Relaxed structures: InGa5Al2As8

In InGa5Al2As8, one Al atom in 6 (site 1 of 2) was replaced by Si or Pb. All runs used one cell of 48 atoms, in which the atoms and the lattice relaxed.

InGa5Al2As8 (R3m), relaxed in r2SCAN+rVV10:
{"group": "R3m", "cell": {"a": 4.032, "c": 79.203}, "sites": [["Al", "3a", 0, 0, 0.3738], ["Al", "3a", 0, 0, 0.8764], ["As", "3a", 0, 0, 0.0916], ["As", "3a", 0, 0, 0.2197], ["As", "3a", 0, 0, 0.3428], ["As", "3a", 0, 0, 0.4712], ["As", "3a", 0, 0, 0.5942], ["As", "3a", 0, 0, 0.7171], ["As", "3a", 0, 0, 0.8454], ["As", "3a", 0, 0, 0.9684], ["Ga", "3a", 0, 0, 0.2507], ["Ga", "3a", 0, 0, 0.5019], ["Ga", "3a", 0, 0, 0.625], ["Ga", "3a", 0, 0, 0.7481], ["Ga", "3a", 0, 0, 0.9993], ["In", "3a", 0, 0, 0.1247]]}

Si substituting for Al (site 1 of 2) in InGa5Al2As8 (R3m), 1 in 6, relaxed in r2SCAN:
48
Lattice="6.0797 -3.5101 -0.0037 0.0068 7.0321 0.0019 -2.0388 1.1771 26.3741" pbc="T T T"
Ga 0.001 -0.001 0.056
Ga 4.056 0.003 0.063
Ga 2.032 3.517 0.056
As -0.001 0 2.514
As 4.055 0.004 2.526
As 2.031 3.518 2.514
Ga 0.008 2.341 3.299
Ga 4.059 2.352 3.297
Ga 2.03 5.859 3.299
As 0.012 2.338 5.768
As 4.056 2.362 5.766
As 2.02 5.857 5.768
Ga 4.054 -2.319 6.525
Ga 2.049 1.162 6.527
Ga -0.013 4.676 6.529
As 4.05 -2.29 9.015
As 2.065 1.153 9.017
As -0.041 4.666 9.019
Al -0.003 0.001 9.809
Si 4.052 0.006 9.781
Al 2.028 3.52 9.809
As -0.005 0.003 12.239
As 4.048 0.008 12.174
As 2.026 3.521 12.239
Ga 0.011 2.339 13.013
Ga 4.056 2.363 13.014
Ga 2.019 5.856 13.016
As 2.03 -1.157 15.445
As 4.048 2.338 15.445
As -0.02 2.357 15.445
In 2.012 1.184 16.494
In 0.007 4.697 16.496
In 4.053 4.685 16.494
As 2.012 1.183 19.122
As -0.006 4.697 19.124
As 4.046 4.697 19.122
Ga -0.011 0.006 19.921
Ga 4.044 0.01 19.911
Ga 2.02 3.525 19.921
As -0.014 0.008 22.384
As 4.042 0.012 22.377
As 2.018 3.526 22.384
Al 2.015 -1.162 23.171
Al -0.01 2.351 23.172
Al 4.045 2.354 23.171
As 2.014 -1.161 25.631
As -0.01 2.351 25.633
As 4.043 2.355 25.631

Si substituting for Al (site 1 of 2) in InGa5Al2As8 (R3m), 1 in 6, relaxed in PBEsol (doubtful: it relaxed to a cell whose proportions differ from the given one's by over 8%):
48
Lattice="6.0713 -3.5052 -0.004 0.0071 7.0229 0.002 -2.037 1.1761 26.3184" pbc="T T T"
Ga 0.001 -0.001 0.053
Ga 4.051 0.004 0.062
Ga 2.03 3.513 0.053
As -0.001 0 2.508
As 4.049 0.005 2.523
As 2.028 3.514 2.508
Ga 0.009 2.337 3.289
Ga 4.053 2.351 3.288
Ga 2.027 5.851 3.29
As 0.014 2.334 5.755
As 4.05 2.362 5.753
As 2.015 5.848 5.755
Ga 4.048 -2.313 6.508
Ga 2.048 1.16 6.51
Ga -0.016 4.669 6.512
As 4.043 -2.279 8.994
As 2.066 1.149 8.996
As -0.047 4.657 8.998
Si 4.045 0.007 9.768
Al 2.025 3.516 9.79
Al 0.003 7.024 9.792
As -0.006 0.003 12.22
As 4.042 0.009 12.158
As 2.023 3.517 12.22
Ga 0.01 2.337 12.989
Ga 4.05 2.36 12.989
Ga 2.017 5.849 12.991
As 2.028 -1.154 15.418
As 4.042 2.334 15.418
As -0.022 2.355 15.417
In 2.007 1.184 16.463
In 0.008 4.692 16.465
In 4.048 4.678 16.463
As 2.009 1.182 19.082
As -0.006 4.691 19.083
As 4.041 4.691 19.081
Ga -0.011 0.006 19.873
Ga 4.039 0.011 19.861
Ga 2.017 3.52 19.873
As 4.037 0.012 22.323
As 2.015 3.522 22.333
As -0.007 7.031 22.335
Al 2.013 -1.16 23.118
Al -0.01 2.348 23.12
Al 4.039 2.35 23.118
As 2.01 -1.158 25.578
As -0.011 2.349 25.58
As 4.036 2.352 25.578

Pb substituting for Al (site 1 of 2) in InGa5Al2As8 (R3m), 1 in 6, spin-polarized, relaxed in r2SCAN:
48
Lattice="6.1125 -3.5291 -0.0007 0.0004 7.0587 0.0003 -2.0398 1.1777 26.6228" pbc="T T T"
Ga 0 0 0.035
Ga 4.076 0 0.014
Ga 2.038 3.529 0.035
As 0 0 2.495
As 4.075 0 2.465
As 2.037 3.529 2.495
Ga 2.048 -1.17 3.274
Ga 4.075 2.341 3.274
Ga -0.011 2.359 3.275
As 2.059 -1.164 5.737
As 4.075 2.328 5.737
As -0.022 2.365 5.738
Ga 2.005 1.195 6.522
Ga 0.033 4.725 6.522
Ga 4.075 4.668 6.522
As 1.801 1.313 8.973
As 4.075 4.435 8.974
As 0.234 4.842 8.974
Pb 4.074 0.001 9.82
Al 0 0 9.909
Al 2.037 3.53 9.909
As -0.001 0.001 12.385
As 2.037 3.53 12.385
As 4.074 0.001 12.572
Ga 0.023 2.34 13.239
Ga 4.075 2.381 13.239
Ga 2.013 5.869 13.24
As 0.011 2.346 15.68
As 4.074 2.369 15.68
As 2.023 5.876 15.681
In 4.074 -2.341 16.711
In 2.045 1.172 16.71
In -0.01 4.701 16.712
As 4.073 -2.348 19.347
As 2.039 1.176 19.346
As -0.005 4.705 19.348
Ga -0.001 0.001 20.141
Ga 2.036 3.53 20.141
Ga 4.073 0.002 20.151
As -0.001 0.002 22.607
As 4.072 0.002 22.614
As 2.035 3.53 22.607
Al -0.003 2.355 23.392
Al 4.075 2.356 23.392
Al 2.035 5.881 23.392
As -0.004 2.355 25.853
As 4.076 2.357 25.853
As 2.035 5.88 25.853

Pb substituting for Al (site 1 of 2) in InGa5Al2As8 (R3m), 1 in 6, spin-polarized, relaxed in PBEsol (doubtful: it relaxed to a cell whose proportions differ from the given one's by over 8%):
48
Lattice="6.1011 -3.5225 -0.0013 0.0002 7.0454 0.0007 -2.0381 1.1767 26.5791" pbc="T T T"
Ga 0.001 0 0.035
Ga 4.068 0 0.01
Ga 2.034 3.522 0.035
As 0 0.001 2.492
As 4.067 0 2.459
As 2.033 3.523 2.492
Ga 2.045 -1.168 3.266
Ga 4.067 2.336 3.266
Ga -0.011 2.355 3.267
As 2.053 -1.162 5.726
As 4.067 2.326 5.726
As -0.021 2.361 5.727
Ga 2.003 1.192 6.506
Ga 0.029 4.714 6.507
Ga 4.067 4.663 6.506
As 1.802 1.308 8.955
As 4.068 4.436 8.956
As 0.226 4.827 8.956
Pb 4.063 0.003 9.806
Al 2.034 3.525 9.901
Al -0.001 7.045 9.901
As -0.001 0.001 12.373
As 2.033 3.523 12.373
As 4.065 0.001 12.548
Ga 0.022 2.336 13.22
Ga 4.067 2.376 13.22
Ga 2.01 5.858 13.221
As 0.009 2.343 15.658
As 4.065 2.364 15.658
As 2.019 5.865 15.659
In 4.065 -2.337 16.687
In 2.04 1.171 16.686
In -0.011 4.693 16.689
As 4.064 -2.342 19.312
As 2.033 1.175 19.311
As -0.007 4.697 19.314
Ga -0.003 0.002 20.103
Ga 4.063 0.002 20.114
Ga 2.03 3.524 20.103
As -0.003 0.003 22.565
As 4.062 0.003 22.572
As 2.029 3.524 22.565
Al -0.005 2.351 23.353
Al 4.065 2.353 23.352
Al 2.029 5.871 23.353
As -0.007 2.352 25.813
As 4.067 2.353 25.813
As 2.029 5.869 25.813

Pb substituting for Al (site 1 of 2) in InGa5Al2As8 (R3m), 1 in 6, spin-polarized, relaxed in r2SCAN+rVV10:
48
Lattice="6.0907 -3.5165 -0.0007 0 7.033 0.0003 -2.0325 1.1734 26.5223" pbc="T T T"
Ga 0 0 0.038
Ga 4.061 0 0.015
Ga 2.03 3.516 0.038
As 0 0 2.49
As 4.06 0 2.457
As 2.03 3.517 2.49
Ga 2.041 -1.166 3.263
Ga 4.06 2.331 3.263
Ga -0.011 2.351 3.264
As 2.052 -1.159 5.717
As 4.06 2.319 5.717
As -0.022 2.357 5.717
Ga 1.998 1.191 6.497
Ga 0.032 4.707 6.497
Ga 4.06 4.652 6.497
As 1.792 1.31 8.939
As 4.06 4.417 8.939
As 0.236 4.825 8.939
Pb 4.058 0.001 9.772
Al -0.001 0 9.876
Al 2.03 3.517 9.876
As -0.001 0 12.341
As 2.03 3.517 12.341
As 4.059 0.001 12.515
Ga 0.022 2.332 13.186
Ga 4.06 2.371 13.187
Ga 2.007 5.848 13.187
As 0.011 2.338 15.618
As 4.059 2.36 15.618
As 2.016 5.854 15.618
In 4.059 -2.333 16.649
In 2.038 1.168 16.648
In -0.01 4.684 16.65
As 4.059 -2.339 19.273
As 2.031 1.171 19.272
As -0.005 4.688 19.274
Ga -0.001 0.001 20.063
Ga 4.058 0.001 20.073
Ga 2.028 3.517 20.063
As -0.001 0.002 22.52
As 4.057 0.002 22.528
As 2.028 3.516 22.52
Al -0.003 2.346 23.304
Al 4.06 2.348 23.304
Al 2.027 5.859 23.305
As -0.005 2.347 25.759
As 4.062 2.348 25.759
As 2.028 5.858 25.759
